MgMnRu3O8 (P63mc)

The starting structure is that of Mg2Mo3O8 (P63mc), with the Mg on one of its sites replaced by Mn, and Mo replaced by Ru.

VASP relaxed the atoms and the lattice in PBE+U, with PBE PAW potentials (O, Mg, Mn_pv, Ru_pv), a 520 eV cutoff, Gaussian smearing of 0.05 eV, U = 3.9 eV on Mn d and 5×5×2 k-points along the computed cell's own vectors. r2SCAN was run once at that geometry, with no U, from the same starting spins. The spins are collinear and spin–orbit coupling is left out, so no moment has an orbital part. An atom's moment is the part within a sphere round it, so the atoms' moments needn't add up to the cell's. In a test, such moments on V to Ni lay typically 0.2 to 0.4 μB from measured ordered moments. In a test, a search of spin orders like the one below ended with antiparallel spins for three in four known antiferromagnets, and with parallel ones for seven in eight ferromagnets.

Computing times, on virtual CPUs of a shared server
Method | k-points | Work | Runs | Total CPU time
PBE+U (VASP) | 5×5×2 | 1 cell of 26 atoms, relaxed | 11 | 4.2 h
r2SCAN (VASP) | 5×5×2 | 1 cell of 26 atoms, fixed geometry | 1 | 5.8 h
A total includes any relaxation, mostly from another method's geometry, and further runs for band edges, spin states, other properties or references, whose cells and meshes can differ.

In a metal, r2SCAN tends to overstate moments. The PBE+U formation energy is against the pure elements, each relaxed by the same method but with no U on Mn. It includes the fitted corrections of Wang et al. (2021) that the Materials Project uses: −0.687 eV for each O and −1.668 eV for each Mn. In a test on known compounds, such values lay typically 0.05 eV per atom from measured enthalpies, and over 0.18 in one case of ten. It doesn't show whether the crystal is stable against other compounds.

Property | Method and value
Net spin moment of the 26-atom cell | PBE+U gives 0.00 μB, r2SCAN gives 0.00 μB
Formation energy | PBE+U gives −1.747 eV/atom
Volume | PBE+U gives 11.78 Å³ per atom

In PBE+U the state given has antiparallel spins that cancel, and no gap or one of under 0.1 eV. Its spins started with sizes of 5 μB on Mn. The crystal was first relaxed from a start with parallel spins, and one other pattern of signs was then tried at that geometry. That lay 45 meV per atom of Mn below the first state, so it was relaxed in its turn and is the one given. The first had parallel spins, with a net moment of 11.57 μB for this cell. An order that wasn't tried may lie lower. The relaxation kept the symmetry of the atoms and their starting spins. Any distortions of under 0.02 Å were then averaged out.

The crystal is hexagonal (P63mc). Its 26-atom cell in POSCAR format:
MgMnRu3O8
1.0
5.9513 0 0
-2.9756 5.154 0
0 0 9.9836
O Mg Mn Ru
16 2 2 6
Direct
0 0 0.6677
0 0 0.1677
0.3333 0.6667 0.884
0.6667 0.3333 0.384
0.4829 0.5171 0.6273
0.0341 0.5171 0.6273
0.4829 0.9659 0.6273
0.5171 0.4829 0.1273
0.9659 0.4829 0.1273
0.5171 0.0341 0.1273
0.1624 0.8376 0.347
0.6752 0.8376 0.347
0.1624 0.3248 0.347
0.8376 0.1624 0.847
0.3248 0.1624 0.847
0.8376 0.6752 0.847
0.3333 0.6667 0.0854
0.6667 0.3333 0.5854
0.3333 0.6667 0.4696
0.6667 0.3333 0.9696
0.1751 0.8249 0.7581
0.6497 0.8249 0.7581
0.1751 0.3503 0.7581
0.8249 0.1751 0.2581
0.3503 0.1751 0.2581
0.8249 0.6497 0.2581

Spin moments in μB, in the same order of atoms:
PBE+U: −0.01 0.01 0.00 0.00 0.02 0.02 0.02 −0.02 −0.02 −0.02 −0.02 −0.02 −0.02 0.02 0.02 0.02 0.00 0.00 4.52 −4.52 0.17 0.17 0.17 −0.17 −0.17 −0.17
r2SCAN: −0.02 0.02 0.08 −0.08 0.06 0.06 0.06 −0.06 −0.06 −0.06 −0.02 −0.02 −0.02 0.02 0.02 0.02 0.00 0.00 4.30 −4.30 0.54 0.54 0.54 −0.54 −0.54 −0.54